Relaxed structures: Ru4CoNiAl6

Films of Ru4CoNiAl6 with (010) faces were cut to different thicknesses. Each has the bulk's composition, and bare surfaces. Indices refer to the conventional cell of the ordered crystal (Cmmm). The in-plane lattice was held at the bulk's, and all atoms relaxed.

The (010) surface of Ru4CoNiAl6 (Cmmm), 6.2 Å film, spin-polarized, relaxed in PBEsol:
12
Lattice="5.9867 0 0 0 4.1153 0 0 0 17.1065" pbc="T T F"
Al 1.488 2.058 6.51
Al 4.499 2.058 6.51
Ru 0 0 6.566
Ru 2.993 0 6.573
Al 1.486 0 8.553
Al 4.5 0 8.553
Co 0 2.058 8.553
Ni 2.993 2.058 8.553
Ru 0 0 10.541
Ru 2.993 0 10.533
Al 1.488 2.058 10.596
Al 4.499 2.058 10.596

The (010) surface of Ru4CoNiAl6 (Cmmm), 12.4 Å film, spin-polarized, relaxed in PBEsol:
24
Lattice="5.9867 0 0 0 4.1153 0 0 0 23.284" pbc="T T F"
Al 1.489 2.058 6.512
Al 4.498 2.058 6.512
Ru 0 0 6.555
Ru 2.993 0 6.58
Al 1.476 0 8.549
Al 4.511 0 8.549
Co 0 2.058 8.556
Ni 2.993 2.058 8.572
Ru 0 0 10.564
Ru 2.993 0 10.565
Al 1.479 2.058 10.601
Al 4.507 2.058 10.601
Al 1.479 0 12.682
Al 4.507 0 12.682
Ru 0 2.058 12.72
Ru 2.993 2.058 12.719
Co 0 0 14.728
Ni 2.993 0 14.712
Al 1.476 2.058 14.735
Al 4.511 2.058 14.735
Ru 0 2.058 16.729
Ru 2.993 2.058 16.704
Al 1.489 0 16.772
Al 4.498 0 16.772

The (010) surface of Ru4CoNiAl6 (Cmmm), 18.5 Å film, spin-polarized, relaxed in PBEsol:
36
Lattice="5.9867 0 0 0 4.1153 0 0 0 29.4614" pbc="T T F"
Al 1.489 2.058 6.515
Al 4.497 2.058 6.515
Ru 0 0 6.555
Ru 2.993 0 6.579
Al 1.476 0 8.548
Al 4.51 0 8.548
Co 0 2.058 8.56
Ni 2.993 2.058 8.571
Ru 0 0 10.562
Ru 2.993 0 10.561
Al 1.482 2.058 10.606
Al 4.504 2.058 10.606
Al 1.487 0 12.679
Al 4.499 0 12.679
Ru 0 2.058 12.724
Ru 2.993 2.058 12.725
Co 0 0 14.731
Ni 2.993 0 14.731
Al 1.482 2.058 14.731
Al 4.505 2.058 14.731
Ru 0 2.058 16.738
Ru 2.993 2.058 16.736
Al 1.487 0 16.782
Al 4.499 0 16.782
Ru 0 0 18.899
Ru 2.993 0 18.901
Al 1.482 2.058 18.855
Al 4.504 2.058 18.855
Al 1.476 0 20.914
Al 4.51 0 20.914
Co 0 2.058 20.902
Ni 2.993 2.058 20.89
Ru 0 0 22.907
Ru 2.993 0 22.883
Al 1.489 2.058 22.946
Al 4.497 2.058 22.946
